Trigonal K2Ga2S3Se from first principles

K2Ga2S3Se was derived from In2Ga2S3Se (R3m; itself made from GaS by substitution) by replacing In by Tl, then replacing Tl by K.

Structure relaxed by r2SCAN+D3(BJ) in the program VASP. Relaxed separately: rev-vdW-DF2 (VASP).

Computing times, on virtual CPUs of a shared Intel Xeon server
Method | k-points | One run
r2SCAN+D3(BJ) (VASP) | 11×11×11 | 3.6 min on 12 CPUs
rev-vdW-DF2 (VASP) | 11×11×11 | 3.7 min on 8 CPUs
One run is the wall time to compute the 8-atom cell from scratch, at fixed geometry with those k-points, plus any analysis of its bands, orbitals and charges, which differs between methods.

An atom moved by 1.2 Å as the cell relaxed, so its bonds may not be those that it was built with. The formation energy's elemental references include the S8 molecule. The density of states is a broadened average over interpolated bands, and can be 20% or more from the value at the Fermi level itself.

Method | Formation energy (eV/atom) | Volume per atom (Å³) | Density of states at E_F (states/eV per atom)
r2SCAN+D3(BJ) | −0.709 | 29.48 | 0.56
rev-vdW-DF2 | −0.621 | 29.91 | 0.63

It has no band gap in r2SCAN+D3(BJ), and the states at the Fermi level are mainly S p.

The crystal is trigonal (R3m). Its primitive cell in extended XYZ format, in Å:
8
Lattice="-1.9473 3.3729 0 1.9473 3.3729 0 -1.9473 -1.1243 -17.9521" pbc="T T T"
S -1.947 1.124 -13.715
S 0 4.497 -4.277
S -1.947 3.373 -7.357
Ga -1.947 1.124 -11.543
Ga 0 4.497 -6.447
Se 0 2.249 -10.473
K 0 2.249 -15.482
K -1.947 3.373 -2.514